Relaxed structures: ZnHgSTe

Films of ZnHgSTe with (11-20) faces were cut to different thicknesses. Each has the bulk's composition, and bare surfaces. Indices refer to the conventional cell of the ordered crystal (P3m1). The in-plane lattice was held at the bulk's, and all atoms relaxed.

The (11-20) surface of ZnHgSTe (P3m1), 4.3 Å film, relaxed in r2SCAN (VASP):
8
Lattice="6.945 0 0 0 7.3741 0 0 0 15.1542" pbc="T T F"
Te 6.074 3.594 6.207
S 2.328 1.303 6.467
Hg 3.543 3.43 7.217
Zn 0.236 1.504 7.267
Zn 0.236 5.192 7.887
Hg 3.543 7.117 7.937
S 2.328 4.99 8.687
Te 6.074 7.281 8.947

The (11-20) surface of ZnHgSTe (P3m1), 4.3 Å film, relaxed in PBE (VASP):
8
Lattice="7.014 0 0 0 7.4604 0 0 0 15.1542" pbc="T T F"
Te 6.133 3.627 6.193
S 2.355 1.328 6.466
Hg 3.576 3.473 7.212
Zn 0.239 1.52 7.273
Zn 0.239 5.25 7.881
Hg 3.576 7.203 7.942
S 2.355 5.058 8.688
Te 6.133 7.357 8.961

The (11-20) surface of ZnHgSTe (P3m1), 6.5 Å film, relaxed in r2SCAN (VASP):
12
Lattice="6.945 0 0 0 7.3741 0 0 0 17.3084" pbc="T T F"
Te 6.175 3.931 6.318
S 2.364 1.122 6.487
Hg 3.644 3.186 6.91
Zn 0.252 1.678 6.989
Te 6.029 0.036 8.654
S 2.424 4.819 8.654
Zn 0.09 4.888 8.654
Hg 3.133 7.294 8.654
Zn 0.252 1.678 10.32
Hg 3.644 3.186 10.398
S 2.364 1.122 10.821
Te 6.175 3.931 10.99

The (11-20) surface of ZnHgSTe (P3m1), 6.5 Å film, relaxed in PBE (VASP):
12
Lattice="7.014 0 0 0 7.4604 0 0 0 17.3084" pbc="T T F"
Te 6.236 3.963 6.295
S 2.395 1.146 6.464
Hg 3.668 3.245 6.886
Zn 0.253 1.683 6.969
Te 6.093 0.019 8.654
Zn 0.093 4.928 8.654
S 2.454 4.887 8.654
Hg 3.165 7.396 8.654
Zn 0.253 1.683 10.34
Hg 3.668 3.245 10.423
S 2.395 1.146 10.845
Te 6.236 3.963 11.014

The (11-20) surface of ZnHgSTe (P3m1), 8.6 Å film, relaxed in r2SCAN (VASP):
16
Lattice="6.945 0 0 0 7.3741 0 0 0 19.4626" pbc="T T F"
Te 6.159 3.821 6.26
S 2.406 1.222 6.491
Zn 0.283 1.639 7.081
Hg 3.626 3.326 7.124
Hg 3.288 7.277 8.445
Zn 0.094 4.884 8.496
Te 6.098 7.368 8.736
S 2.409 4.876 8.751
S 2.409 1.189 10.712
Te 6.098 3.681 10.727
Zn 0.094 1.197 10.966
Hg 3.288 3.59 11.017
Hg 3.626 7.013 12.339
Zn 0.283 5.326 12.381
S 2.406 4.909 12.972
Te 6.159 0.134 13.203

The (11-20) surface of ZnHgSTe (P3m1), 8.6 Å film, relaxed in PBE (VASP):
16
Lattice="7.014 0 0 0 7.4604 0 0 0 19.4626" pbc="T T F"
Te 6.22 3.864 6.219
S 2.427 1.237 6.467
Zn 0.278 1.658 7.057
Hg 3.655 3.367 7.062
Zn 0.103 4.931 8.479
Hg 3.316 7.377 8.451
S 2.445 4.935 8.719
Te 6.162 7.447 8.73
S 2.445 1.204 10.743
Te 6.162 3.717 10.733
Zn 0.103 1.201 10.984
Hg 3.316 3.647 11.011
Zn 0.278 5.388 12.406
Hg 3.655 7.097 12.4
S 2.427 4.967 12.996
Te 6.22 0.133 13.244
